Relaxed structures: TiMn2Al

One point defect at a time was put into TiMn2Al: Al vacancy; Ti-on-Al antisite; Ti vacancy. The perfect cell has 32 atoms. Its lattice was held, and the atoms relaxed.

TiMn2Al (P4/mmm), spin-polarized, relaxed in r2SCAN (doubtful):
{"group": "P4/mmm", "cell": {"a": 4.113, "c": 3.237}, "sites": [["Al", "1c", 0.5, 0.5, 0], ["Mn", "2e", 0, 0.5, 0.5], ["Ti", "1a", 0, 0, 0]]}

A neutral Al vacancy in TiMn2Al (P4/mmm), 32-atom cell, spin-polarized, relaxed in r2SCAN (doubtful):
{"group": "I4/mmm", "cell": {"a": 8.226, "c": 12.949}, "sites": [["Al", "2a", 0, 0, 0], ["Al", "4c", 0, 0.5, 0], ["Al", "4d", 0, 0.5, 0.25], ["Al", "4e", 0, 0, 0.2459], ["Mn", "16n", 0, 0.2463, 0.3744], ["Mn", "16n", 0, 0.2517, 0.123], ["Ti", "8f", 0.25, 0.25, 0.25], ["Ti", "8h", 0.2476, 0.2476, 0.5]]}

A neutral Al vacancy in TiMn2Al (P4/mmm), 32-atom cell, spin-polarized, relaxed in PBEsol:
{"group": "I4/mmm", "cell": {"a": 8.152, "c": 12.235}, "sites": [["Al", "2b", 0, 0, 0.5], ["Al", "4c", 0, 0.5, 0], ["Al", "4d", 0, 0.5, 0.25], ["Al", "4e", 0, 0, 0.254], ["Mn", "16n", 0, 0.2409, 0.1223], ["Mn", "16n", 0, 0.2501, 0.376], ["Ti", "8f", 0.25, 0.25, 0.25], ["Ti", "8h", 0.2494, 0.2494, 0.5]]}

A neutral Ti-on-Al antisite in TiMn2Al (P4/mmm), 32-atom cell, spin-polarized, relaxed in r2SCAN (doubtful):
{"group": "I4/mmm", "cell": {"a": 8.226, "c": 12.949}, "sites": [["Al", "2a", 0, 0, 0], ["Al", "4c", 0, 0.5, 0], ["Al", "4d", 0, 0.5, 0.25], ["Al", "4e", 0, 0, 0.2559], ["Mn", "16n", 0, 0.2476, 0.127], ["Mn", "16n", 0, 0.2525, 0.3766], ["Ti", "2b", 0, 0, 0.5], ["Ti", "8f", 0.25, 0.25, 0.25], ["Ti", "8h", 0.2451, 0.2451, 0]]}

A neutral Ti-on-Al antisite in TiMn2Al (P4/mmm), 32-atom cell, spin-polarized, relaxed in PBEsol:
{"group": "I4/mmm", "cell": {"a": 8.152, "c": 12.235}, "sites": [["Al", "2b", 0, 0, 0.5], ["Al", "4c", 0, 0.5, 0], ["Al", "4d", 0, 0.5, 0.25], ["Al", "4e", 0, 0, 0.2446], ["Mn", "16n", 0, 0.2477, 0.3736], ["Mn", "16n", 0, 0.2508, 0.122], ["Ti", "2a", 0, 0, 0], ["Ti", "8f", 0.25, 0.25, 0.25], ["Ti", "8h", 0.2451, 0.2451, 0.5]]}

A neutral Ti vacancy in TiMn2Al (P4/mmm), 32-atom cell, spin-polarized, relaxed in r2SCAN (doubtful):
{"group": "I4/mmm", "cell": {"a": 8.226, "c": 12.949}, "sites": [["Al", "8f", 0.25, 0.25, 0.25], ["Al", "8h", 0.2455, 0.2455, 0.5], ["Mn", "16n", 0, 0.243, 0.1204], ["Mn", "16n", 0, 0.2505, 0.3748], ["Ti", "2b", 0, 0, 0.5], ["Ti", "4c", 0, 0.5, 0], ["Ti", "4d", 0, 0.5, 0.25], ["Ti", "4e", 0, 0, 0.2538]]}

A neutral Ti vacancy in TiMn2Al (P4/mmm), 32-atom cell, spin-polarized, relaxed in PBEsol (doubtful):
{"group": "I4/mmm", "cell": {"a": 8.152, "c": 12.235}, "sites": [["Al", "8f", 0.25, 0.25, 0.25], ["Al", "8h", 0.2461, 0.2461, 0.5], ["Mn", "16n", 0, 0.2407, 0.1198], ["Mn", "16n", 0, 0.2499, 0.3746], ["Ti", "2b", 0, 0, 0.5], ["Ti", "4c", 0, 0.5, 0], ["Ti", "4d", 0, 0.5, 0.25], ["Ti", "4e", 0, 0, 0.253]]}
